Monoclinic HfZrCN from first principles

The starting structure is that of Hf2CN (R-3m), with 1/2 of the Hf replaced by Zr in one ordered arrangement.

Quantum ESPRESSO relaxed the cell in PBEsol, with GBRV 1.5 ultrasoft PBEsol pseudopotentials, cutoffs of 45 Ry for the orbitals and 360 Ry for the density, and Gaussian smearing of 0.1 eV. A copy was also relaxed with the machine-learned potential SevenNet-l3i5.

Computing times, on virtual CPUs of a shared server
Method | k-points | One run
PBEsol (Quantum ESPRESSO) | 6×10×3 | 5.2 min on 16 CPUs
TPSS (VASP) | 6×10×3 | not given
SevenNet-l3i5 | n/a | under 1 s on 1 CPU
One run is the wall time to compute the 16-atom cell from scratch, at fixed geometry with those k-points, plus any analysis of its bands, orbitals and charges, which differs between methods.

The density of states is a broadened average over interpolated bands, and can be 20% or more from the value at the Fermi level itself. The formation energy's elemental references include diamond-cubic C. The k-mesh alone can make changes of about 3% in the density of states, so its trend here is hardly resolved.

The crystal is monoclinic, P2/m (No. 10), with a = 5.610 Å, b = 3.243 Å, c = 10.761 Å, β = 100.0°. Its sites are C 2m (0.251, 0, 0.2529), 1b (0, 1/2, 0), 1h (1/2, 1/2, 1/2); N 1d (1/2, 0, 0), 2n (0.248, 1/2, 0.7449), 1c (0, 0, 1/2); Zr 2m (0.123, 0, 0.8748), 2n (0.374, 1/2, 0.1257); Hf 2n (0.127, 1/2, 0.3749), 2m (0.623, 0, 0.3760).

Property | PBEsol | SevenNet-l3i5
Formation energy (eV/atom) | −1.522 | −1.404
Volume per atom (Å³) | 12.05 | 12.43
Bulk modulus (GPa) | n/a | 233
Density of states within 0.4 eV of E_F (states/eV per atom) | 0.24 | n/a

It has no band gap in PBEsol, and the states at the Fermi level are mainly Zr d and Hf d.

At 0 K, SevenNet-l3i5 finds no imaginary vibration in a supercell of 32 atoms.